Relaxed structures: RuCoZnGe

Films of RuCoZnGe with (110) faces were cut to different thicknesses. Each has the bulk's composition, and bare surfaces. The in-plane lattice was held at the bulk's, and all atoms relaxed.

The (110) surface of RuCoZnGe (F-43m), 4.1 Å film, relaxed in PBEsol (VASP):
8
Lattice="5.8239 0 0 0 4.1181 0 0 0 15.0594" pbc="T T F"
Zn 1.38 0 6.185
Ge 4.437 0 6.393
Ru 2.982 2.059 6.625
Co 5.761 2.059 6.81
Co 2.849 0 8.249
Ru 0.07 0 8.434
Ge 1.525 2.059 8.666
Zn 4.292 2.059 8.875

The (110) surface of RuCoZnGe (F-43m), 6.2 Å film, relaxed in PBEsol (VASP):
12
Lattice="5.8239 0 0 0 4.1181 0 0 0 17.1188" pbc="T T F"
Zn 1.39 0 6.249
Ge 4.388 0 6.506
Ru 2.915 2.059 6.554
Co 5.821 2.059 6.665
Ru 0.059 0 8.559
Co 2.912 0 8.559
Ge 1.502 2.059 8.559
Zn 4.351 2.059 8.559
Co 5.821 2.059 10.453
Ge 4.388 0 10.613
Ru 2.915 2.059 10.565
Zn 1.39 0 10.87

The (110) surface of RuCoZnGe (F-43m), 8.2 Å film, relaxed in PBEsol (VASP):
16
Lattice="5.8239 0 0 0 4.1181 0 0 0 19.1782" pbc="T T F"
Zn 1.381 0 6.217
Ge 4.356 0 6.463
Ru 2.896 2.059 6.582
Co 5.808 2.059 6.658
Ru 0.046 0 8.521
Co 2.938 0 8.573
Ge 1.499 2.059 8.597
Zn 4.372 2.059 8.593
Zn 1.46 0 10.585
Ge 4.411 0 10.581
Co 0.026 2.059 10.605
Ru 2.958 2.059 10.657
Co 2.896 0 12.52
Ru 5.808 0 12.596
Ge 1.444 2.059 12.715
Zn 4.293 2.059 12.961
